Y2Ru4BCP2 (C2/m)

This crystal was built from YRu2CP (Cmcm) by replacing 50% of the C by B in an ordered pattern.

Our DFT code relaxed the cell in r2SCAN, with our DFT code's soft PAW datasets, plane waves to 500 eV, Gaussian smearing of 0.1 eV. That geometry also served for the hybrid HSE06 (our DFT code). A copy was also relaxed with PBEsol (our DFT code) and the machine-learned potential PET-OMAD-S.

Computing times, on virtual CPUs of a shared AMD EPYC server
Method | k-points | One run
r2SCAN (our DFT code) | 8×8×4 | 56 s on 1 CPU
r2SCAN (VASP) | 8×8×4 | not given
PBEsol (our DFT code) | 8×8×4 | 44 s on 1 CPU
r2SCAN+SOC (our DFT code) | 8×8×4 | 75 s on 2 CPUs
HSE06 (our DFT code) | 8×8×4 | 60 s on 6 CPUs
PET-OMAD-S | n/a | under 1 s on 1 CPU
PBEsol+DMFT (w2dynamics) | 10×10×6 | not given
One run is the wall time to compute the 10-atom cell from scratch, at fixed geometry with those k-points, plus any analysis of its bands, orbitals and charges, which differs between methods. DMFT's k-points and times are for primitive cells, which can have fewer atoms, and one run covers its bands and all the iterations of its loop.

The formation energy's elemental references include diamond-cubic C and orthorhombic P. HSE06 tends to make a metal's bands too wide and its moments too large, so a GGA is often nearer to measurement. The density of states is a broadened average over interpolated bands, and can be 20% or more from the value at the Fermi level itself.

{"space_group": "C2/m (No. 12)", "abc_angstrom": [10.962, 3.823, 7.052], "angles": [90, 90.57, 90], "sites": [["B", "2a", 0, 0, 0], ["C", "2c", 0, 0, 0.5], ["P", "4i", 0.7317, 0, 0.2462], ["Y", "4i", 0.4543, 0, 0.2531], ["Ru", "4i", 0.1707, 0, 0.0609], ["Ru", "4i", 0.1655, 0, 0.4489]]}

Property | r2SCAN | HSE06 | PBEsol | PET-OMAD-S
Formation energy (eV/atom) | −0.818 | n/a | −0.749 | −0.734
Volume per atom (Å³) | 14.78 | n/a | 14.48 | 14.44
Bulk modulus (GPa) | n/a | n/a | 204 | 192
Density of states within 0.4 eV of E_F (states/eV per atom) | 0.42 | 0.34 | 0.44 | n/a
Shear modulus (GPa) | n/a | n/a | 81 | 76
Debye temperature from elasticity (K) | n/a | n/a | 446 | 430

It has no band gap in r2SCAN, and the states at the Fermi level are mainly Ru d. It has none in HSE06 either. Dynamical mean-field theory (PBEsol+DMFT in w2dynamics; U = 4.7 eV and J = 0.62 eV on Ru d; a static U of 2 eV on P p) describes the paramagnet at 600 K. Such results depend on U and J, and some true Mott insulators stay metals. The paramagnet is a Fermi liquid. It has a mass enhancement of 1.1 and no large unscreened d moment.

At 0 K, PBEsol finds no imaginary vibration at the zone centre.